Crystal record: WTiMo2Te8 (Cm)

The starting structure is that of MoTe2 (P6_3/mmc), with 1/4 of the Mo replaced by W and 1/4 of the Mo replaced by Ti in one ordered arrangement.

How was it computed?
We optimised the atoms and lattice with plane-wave rev-vdW-DF2 in VASP, keeping the symmetry.

Computing times, on virtual CPUs of a shared server
Method | k-points | One run
rev-vdW-DF2 (VASP) | 8×5×8 | 3.4 min on 16 CPUs
One run is the wall time to compute the 12-atom cell from scratch, at fixed geometry with those k-points, plus any analysis of its bands, orbitals and charges, which differs between methods.

The density of states is a broadened average over interpolated bands, and can be 20% or more from the value at the Fermi level itself. The k-mesh alone can make changes of about 3% in the density of states, so its trend here is hardly resolved.

Where are the atoms?
data_WTiMo2Te8
_symmetry_space_group_name_H-M 'Cm'
_symmetry_Int_Tables_number 8
_cell_length_a 28.336
_cell_length_b 3.569
_cell_length_c 6.215
_cell_angle_alpha 90
_cell_angle_beta 102.66
_cell_angle_gamma 90
loop_
_atom_site_label
_atom_site_fract_x
_atom_site_fract_y
_atom_site_fract_z
Ti1 0.8751 0 0.199
Mo1 0.125 0 0.7919
Mo2 0.375 0 0.7127
Te1 0.6901 0 0.0231
Te2 0.4418 0 0.1088
Te3 0.3083 0 0.9756
Te4 0.5598 0 0.8925
Te5 0.1901 0 0.5236
Te6 0.9394 0 0.6089
Te7 0.8106 0 0.48
Te8 0.0599 0 0.3938
W1 0.6249 0 0.2901

What does the calculation predict?
Method | Formation energy (eV/atom) | Volume per atom (Å³) | Density of states within 0.4 eV of E_F (states/eV per atom)
rev-vdW-DF2 | −0.267 | 25.55 | 0.44

It has no band gap in rev-vdW-DF2, and the states at the Fermi level are mainly Mo d, Te p and Ti d.